Relaxed structures: PbSiGe2

One point defect at a time was put into PbSiGe2: Ge interstitial; Pb interstitial; O interstitial. The perfect cell has 32 atoms. Its lattice was held, and the atoms relaxed.

A neutral Ge interstitial in PbSiGe2 (P-4m2), 32-atom cell, relaxed in PBEsol (Quantum ESPRESSO) (doubtful: the cells may differ in a second way, such as a distortion that only some of them made, so their differences needn't come from the stated change):
{"group": "I-4", "cell": {"a": 11.721, "c": 12.024}, "sites": [["Ge", "2a", 0, 0, 0], ["Ge", "8g", 0.0768, 0.8311, 0.3443], ["Ge", "8g", 0.0787, 0.822, 0.8474], ["Ge", "8g", 0.0787, 0.3295, 0.349], ["Ge", "8g", 0.0825, 0.332, 0.8479], ["Pb", "8g", 0.0012, 0.2453, 0.5633], ["Pb", "8g", 0.0099, 0.2632, 0.0685], ["Si", "2c", 0, 0.5, 0.25], ["Si", "2d", 0, 0.5, 0.75], ["Si", "4e", 0, 0, 0.2433], ["Si", "8g", 0.2459, 0.7504, 0.2482]]}

A neutral Pb interstitial in PbSiGe2 (P-4m2), 32-atom cell, relaxed in PBEsol (Quantum ESPRESSO) (doubtful: the cells may differ in a second way, such as a distortion that only some of them made, so their differences needn't come from the stated change):
33
Lattice="8.2883 0 6.0118 0 8.2883 6.0118 -8.2883 0 6.0118" pbc="T T T"
Pb 0.041 0.039 2.954
Pb 2.666 2.089 3.854
Ge -2.068 3.463 4.814
Ge -2.099 0.906 4.941
Si 0.058 4.152 5.913
Si -4.2 0.011 5.986
Si 4.205 0.127 6.025
Si -0.012 0.072 6.127
Ge -0.837 6.256 6.944
Ge -4.907 2.128 7.088
Ge -3.389 6.283 7.107
Ge 0.806 2.167 7.188
Ge 3.424 2.168 7.213
Pb -2.058 2.147 8.143
Pb 6.248 2.627 8.084
Pb 2.026 5.662 8.056
Pb 2.074 2.119 9.801
Pb 6.206 6.314 9.789
Pb -2.596 6.312 9.861
Ge -2.093 3.493 10.736
Ge -6.198 4.913 10.714
Ge -6.194 7.536 10.743
Ge -2.101 0.879 10.758
Ge 2.065 4.981 10.842
Ge 2.103 7.528 11.003
Si 0.005 0.068 11.803
Si -0.056 4.27 11.931
Si -4.148 4.215 11.972
Si 4.143 4.209 11.971
Ge 0.828 2.168 12.977
Ge -3.443 6.272 13.216
Ge -0.824 6.261 13.186
Pb 2.037 6.276 14.144

A neutral O interstitial in PbSiGe2 (P-4m2), 32-atom cell, relaxed in PBEsol (Quantum ESPRESSO):
33
Lattice="8.2883 0 6.0118 0 8.2883 6.0118 -8.2883 0 6.0118" pbc="T T T"
Pb -2.032 2.097 3.045
Pb 2.108 2.065 3.041
Ge -1.971 0.002 4.714
Ge 2.092 4.124 4.723
Ge -5.984 0.007 4.815
Ge 2.064 0.008 4.759
Ge -2.02 4.141 4.791
Si 4.144 4.11 6.012
Si -3.963 0.004 6.064
Si 0.029 0.001 6.059
Si 4.072 0.003 6.098
Si 0.066 4.132 6.09
Ge -4.152 2.119 7.294
Ge 0.025 2.053 7.39
Ge 4.151 2.085 7.384
Ge 0.069 6.205 7.395
Pb -2.124 2.211 8.977
Pb 6.152 6.075 8.956
Pb -2.036 6.202 9.05
Pb 2.094 2.047 9.1
Pb -6.194 6.247 9.109
Pb 2.121 6.225 9.072
Ge 5.745 8.282 10.37
Ge 2.097 4.158 10.742
Ge -2.021 4.164 10.802
Si 4.149 4.176 12.031
Si 0.065 4.164 12.101
Si -8 8.279 12.14
Ge -4.168 6.17 13.291
Ge 0.053 2.079 13.386
Ge 0.03 6.24 13.405
Ge 4.144 6.207 13.394
O -0.804 8.242 16.954
